Relaxed structures: ZrPtSe3Te

In ZrPtSe3Te, every Pt atom was replaced by Ti, Mo or Sn. Each began in the structure of ZrPtSe3Te, and the atoms and the lattice relaxed within its symmetry.

ZrPtSe3Te (P3m1), relaxed in r2SCAN+rVV10:
{"group": "P3m1", "cell": {"a": 3.821, "c": 11.821}, "sites": [["Pt", "1a", 0, 0, 0.9913], ["Se", "1b", "1/3", "2/3", 0.6371], ["Se", "1c", "2/3", "1/3", 0.373], ["Se", "1c", "2/3", "1/3", 0.881], ["Te", "1b", "1/3", "2/3", 0.1118], ["Zr", "1a", 0, 0, 0.5059]]}

ZrMoSe3Te (P3m1), unstable to distortion according to a learned potential, relaxed in r2SCAN+rVV10:
{"group": "P3m1", "cell": {"a": 3.625, "c": 12.659}, "sites": [["Mo", "1a", 0, 0, 0.9847], ["Se", "1b", "1/3", "2/3", 0.6367], ["Se", "1c", "2/3", "1/3", 0.3766], ["Se", "1c", "2/3", "1/3", 0.8674], ["Te", "1b", "1/3", "2/3", 0.1277], ["Zr", "1a", 0, 0, 0.5069]]}

ZrMoSe3Te (P3m1), unstable to distortion according to a learned potential, relaxed in rVV10:
{"group": "P3m1", "cell": {"a": 3.67, "c": 12.68}, "sites": [["Mo", "1a", 0, 0, 0.9848], ["Se", "1b", "1/3", "2/3", 0.6383], ["Se", "1c", "2/3", "1/3", 0.3746], ["Se", "1c", "2/3", "1/3", 0.8651], ["Te", "1b", "1/3", "2/3", 0.1305], ["Zr", "1a", 0, 0, 0.5067]]}

ZrSnSe3Te (P3m1), held on the lattice of ZrPtSe3Te, relaxed in r2SCAN+rVV10:
{"group": "P3m1", "cell": {"a": 3.82, "c": 11.82}, "sites": [["Se", "1b", "1/3", "2/3", 0.6357], ["Se", "1c", "2/3", "1/3", 0.3765], ["Se", "1c", "2/3", "1/3", 0.8548], ["Sn", "1a", 0, 0, 0.986], ["Te", "1b", "1/3", "2/3", 0.1404], ["Zr", "1a", 0, 0, 0.5065]]}

ZrSnSe3Te (P3m1), held on the lattice of ZrPtSe3Te, relaxed in rVV10:
{"group": "P3m1", "cell": {"a": 3.882, "c": 11.723}, "sites": [["Se", "1b", "1/3", "2/3", 0.6382], ["Se", "1c", "2/3", "1/3", 0.3752], ["Se", "1c", "2/3", "1/3", 0.8502], ["Sn", "1a", 0, 0, 0.9849], ["Te", "1b", "1/3", "2/3", 0.1447], ["Zr", "1a", 0, 0, 0.5069]]}
